Relaxed structures: ScIn3O6

In ScIn3O6, every Sc atom was replaced by Al, Ga or Lu. Each began in the structure of ScIn3O6, and the atoms and the lattice relaxed within its symmetry.

GaIn3O6 (R3), held on the lattice of ScIn3O6, relaxed in PBE (VASP):
{"group": "R3", "cell": {"a": 5.524, "c": 14.711}, "sites": [["Ga", "3a", 0, 0, 0.8527], ["In", "3a", 0, 0, 0.1437], ["In", "3a", 0, 0, 0.3579], ["In", "3a", 0, 0, 0.6401], ["O", "9b", 0.0377, 0.6935, 0.915], ["O", "9b", 0.0492, 0.3766, 0.4202]]}
